Relaxed structures: As4P3I3

Biaxial strain was applied to a sheet of As4P3I3 in its plane. Positive strain is tensile. Only the atoms relaxed in the strained cells.

A sheet of As4P3I3, relaxed in PBE (VASP):
10
Lattice="9.0207 0 0 0 3.8335 0 0 0 19.0352" pbc="T T F"
P 6.151 0 6.493
I 0.5 1.917 7.324
As 4.753 1.917 7.251
As 7.567 0 8.413
P 3.242 0 9.181
P 5.999 1.917 9.258
As 1.976 1.917 10.241
As 5.029 0 10.625
I 8.867 0 11.489
I 3.295 1.917 12.623

A sheet of As4P3I3, +1% biaxial strain in its plane, relaxed in PBE (VASP):
10
Lattice="9.1052 0 0 0 3.8712 0 0 0 19.0352" pbc="T T F"
P 6.206 0 6.509
As 4.807 1.936 7.249
I 0.482 1.936 7.39
As 7.592 0 8.447
P 3.276 0 9.152
P 6.036 1.936 9.265
As 2 1.936 10.199
As 5.037 0 10.624
I 9.033 0 11.472
I 3.357 1.936 12.59

A sheet of As4P3I3, +2% biaxial strain in its plane, relaxed in PBE (VASP):
10
Lattice="9.1953 0 0 0 3.9095 0 0 0 19.0352" pbc="T T F"
P 6.269 0 6.529
As 4.866 1.955 7.245
I 0.462 1.955 7.45
As 7.622 0 8.483
P 3.309 0 9.122
P 6.076 1.955 9.272
As 2.025 1.955 10.155
As 5.043 0 10.621
I 0.012 0 11.461
I 3.418 1.955 12.559

A sheet of As4P3I3, +4% biaxial strain in its plane, relaxed in PBE (VASP):
10
Lattice="9.3756 0 0 0 3.9862 0 0 0 19.0352" pbc="T T F"
P 6.369 0 6.58
As 4.955 1.993 7.235
I 0.492 1.993 7.573
As 7.638 0 8.569
P 3.385 0 9.057
P 6.146 1.993 9.272
As 2.056 1.993 10.025
As 5.034 0 10.645
I 0.21 0 11.436
I 3.582 1.993 12.506
